Crystal record: Pd5SnPb (P4/mmm)

This crystal was derived from Pd5SnGe (P4/mmm) by replacing Ge by Pb.

How was it computed?
We optimised the atoms and lattice with plane-wave r2SCAN in VASP, keeping the symmetry. For comparison we relaxed it with PBEsol (GPAW) and the machine-learned potential PET-OMAD-S.

Computing times, on virtual CPUs of a shared Intel Xeon server
Method | k-points | One run
r2SCAN (VASP) | 10×10×6 | not given
r2SCAN (GPAW) | 10×10×6 | 5.4 min on 8 CPUs
PBEsol (GPAW) | 10×10×6 | 96 s on 8 CPUs
SCAN (VASP) | 10×10×6 | not given
TASK (VASP) | 10×10×6 | not given
PET-OMAD-S | n/a | under 1 s on 1 CPU
One run is the wall time to compute the 7-atom cell from scratch, at fixed geometry with those k-points, plus any analysis of its bands, orbitals and charges, which differs between methods.

The density of states is a broadened average over interpolated bands, and can be 20% or more from the value at the Fermi level itself.

Where are the atoms?
The crystal is tetragonal (P4/mmm). Its primitive cell in POSCAR format:
Pd5SnPb
1.0
4.052 0 0
0 4.052 0
0 0 7.6438
Pb Pd Sn
1 5 1
Direct
0 0 0.5
0 0 0
0 0.5 0.2528
0 0.5 0.7472
0.5 0 0.2528
0.5 0 0.7472
0.5 0.5 0

What does the calculation predict?
Method | Formation energy (eV/atom) | Volume per atom (Å³) | Bulk modulus (GPa) | Density of states at E_F (states/eV per atom)
r2SCAN | −0.374 | 17.93 | n/a | 0.24
PBEsol | −0.376 | 17.47 | n/a | 0.23
PET-OMAD-S | −0.369 | 17.48 | 138 | n/a

It has no band gap in r2SCAN.

What is known of its stability?
At 0 K, PET-OMAD-S finds no imaginary vibration in a supercell of 28 atoms.